Relaxed structures: RuPt3

In RuPt3, every Ru atom was replaced by Cu, Rh or Ir. Each began in the structure of RuPt3, and the atoms and the lattice relaxed within its symmetry.

RuPt3 (P4/mmm), relaxed in SCAN+rVV10 (VASP):
{"group": "P4/mmm", "cell": {"a": 2.711, "c": 7.799}, "sites": [["Pt", "1b", 0, 0, 0.5], ["Pt", "2h", 0.5, 0.5, 0.2374], ["Ru", "1a", 0, 0, 0]]}

RuPt3 (P4/mmm), relaxed in HSE06 (our DFT code):
{"group": "P4/mmm", "cell": {"a": 2.727, "c": 7.87}, "sites": [["Pt", "1b", 0, 0, 0.5], ["Pt", "2h", 0.5, 0.5, 0.2365], ["Ru", "1a", 0, 0, 0]]}

CuPt3 (P4/mmm), relaxed in LDA (Quantum ESPRESSO):
{"group": "P4/mmm", "cell": {"a": 2.716, "c": 7.49}, "sites": [["Cu", "1a", 0, 0, 0], ["Pt", "1b", 0, 0, 0.5], ["Pt", "2h", 0.5, 0.5, 0.2347]]}

CuPt3 (P4/mmm), relaxed in SCAN+rVV10 (VASP):
{"group": "P4/mmm", "cell": {"a": 2.701, "c": 7.6}, "sites": [["Cu", "1a", 0, 0, 0], ["Pt", "1b", 0, 0, 0.5], ["Pt", "2h", 0.5, 0.5, 0.2364]]}

CuPt3 (P4/mmm), relaxed in r2SCAN+SOC (our DFT code):
{"group": "P4/mmm", "cell": {"a": 2.75, "c": 7.601}, "sites": [["Cu", "1a", 0, 0, 0], ["Pt", "1b", 0, 0, 0.5], ["Pt", "2h", 0.5, 0.5, 0.2351]]}

CuPt3 (P4/mmm), relaxed in HSE06 (our DFT code):
{"group": "P4/mmm", "cell": {"a": 2.741, "c": 7.649}, "sites": [["Cu", "1a", 0, 0, 0], ["Pt", "1b", 0, 0, 0.5], ["Pt", "2h", 0.5, 0.5, 0.2382]]}

RhPt3 (P4/mmm), relaxed in LDA (Quantum ESPRESSO):
{"group": "P4/mmm", "cell": {"a": 2.727, "c": 7.729}, "sites": [["Pt", "1b", 0, 0, 0.5], ["Pt", "2h", 0.5, 0.5, 0.2426], ["Rh", "1a", 0, 0, 0]]}

RhPt3 (P4/mmm), relaxed in r2SCAN+SOC (our DFT code):
{"group": "P4/mmm", "cell": {"a": 2.763, "c": 7.81}, "sites": [["Pt", "1b", 0, 0, 0.5], ["Pt", "2h", 0.5, 0.5, 0.2421], ["Rh", "1a", 0, 0, 0]]}

RhPt3 (P4/mmm), relaxed in HSE06 (our DFT code):
{"group": "P4/mmm", "cell": {"a": 2.756, "c": 7.764}, "sites": [["Pt", "1b", 0, 0, 0.5], ["Pt", "2h", 0.5, 0.5, 0.2396], ["Rh", "1a", 0, 0, 0]]}

IrPt3 (P4/mmm), relaxed in r2SCAN (our DFT code):
{"group": "P4/mmm", "cell": {"a": 2.774, "c": 7.811}, "sites": [["Ir", "1a", 0, 0, 0], ["Pt", "1b", 0, 0, 0.5], ["Pt", "2h", 0.5, 0.5, 0.2413]]}

IrPt3 (P4/mmm), relaxed in SCAN+rVV10 (VASP):
{"group": "P4/mmm", "cell": {"a": 2.74, "c": 7.699}, "sites": [["Ir", "1a", 0, 0, 0], ["Pt", "1b", 0, 0, 0.5], ["Pt", "2h", 0.5, 0.5, 0.2406]]}

IrPt3 (P4/mmm), relaxed in r2SCAN+SOC (our DFT code):
{"group": "P4/mmm", "cell": {"a": 2.777, "c": 7.804}, "sites": [["Ir", "1a", 0, 0, 0], ["Pt", "1b", 0, 0, 0.5], ["Pt", "2h", 0.5, 0.5, 0.242]]}

IrPt3 (P4/mmm), relaxed in HSE06 (our DFT code):
{"group": "P4/mmm", "cell": {"a": 2.762, "c": 7.792}, "sites": [["Ir", "1a", 0, 0, 0], ["Pt", "1b", 0, 0, 0.5], ["Pt", "2h", 0.5, 0.5, 0.2401]]}
